Relaxed structures: AlTaO4

A uniaxial stress strained AlTaO4 along [001]. Positive strain is tensile. Indices refer to the conventional cell of the ordered crystal (Cmc21). The atoms and the rest of the lattice relaxed, so that the only stress is the imposed one.

AlTaO4 (Cmc21), -3% uniaxial strain along [001], relaxed in PBE:
{"group": "Cmc2_1", "cell": {"a": 3.658, "b": 16.197, "c": 4.875}, "sites": [["Al", "4a", 0, 0.2415, 0.0019], ["O", "4a", 0, 0.1269, 0.8883], ["O", "4a", 0, 0.2639, 0.3803], ["O", "4a", 0, 0.3513, 0.934], ["O", "4a", 0, 0.4901, 0.5933], ["Ta", "4a", 0, 0.4107, 0.2687]]}

AlTaO4 (Cmc21), -1.5% uniaxial strain along [001], relaxed in PBE:
{"group": "Cmc2_1", "cell": {"a": 3.644, "b": 16.156, "c": 4.95}, "sites": [["Al", "4a", 0, 0.2419, 0.0015], ["O", "4a", 0, 0.1267, 0.8882], ["O", "4a", 0, 0.2636, 0.3762], ["O", "4a", 0, 0.352, 0.9387], ["O", "4a", 0, 0.4893, 0.5943], ["Ta", "4a", 0, 0.4113, 0.2678]]}

AlTaO4 (Cmc21), +1.5% uniaxial strain along [001], relaxed in PBE:
{"group": "Cmc2_1", "cell": {"a": 3.612, "b": 16.085, "c": 5.101}, "sites": [["Al", "4a", 0, 0.2433, 0.9975], ["O", "4a", 0, 0.1264, 0.8887], ["O", "4a", 0, 0.2623, 0.3657], ["O", "4a", 0, 0.3539, 0.9487], ["O", "4a", 0, 0.4875, 0.5983], ["Ta", "4a", 0, 0.4128, 0.2678]]}

AlTaO4 (Cmc21), +3% uniaxial strain along [001], relaxed in PBE:
{"group": "Cmc2_1", "cell": {"a": 3.593, "b": 16.062, "c": 5.176}, "sites": [["Al", "4a", 0, 0.2443, 0.9943], ["O", "4a", 0, 0.1265, 0.8893], ["O", "4a", 0, 0.2612, 0.3593], ["O", "4a", 0, 0.3552, 0.9541], ["O", "4a", 0, 0.4866, 0.601], ["Ta", "4a", 0, 0.4136, 0.2686]]}

AlTaO4 (Cmc21), +3% uniaxial strain along [001], other dimensions held, relaxed in PBE:
{"group": "Cmc2_1", "cell": {"a": 3.629, "b": 16.116, "c": 5.176}, "sites": [["Al", "4a", 0, 0.2437, 0.9962], ["O", "4a", 0, 0.1262, 0.8869], ["O", "4a", 0, 0.2617, 0.3623], ["O", "4a", 0, 0.3543, 0.9544], ["O", "4a", 0, 0.4875, 0.5988], ["Ta", "4a", 0, 0.4132, 0.268]]}
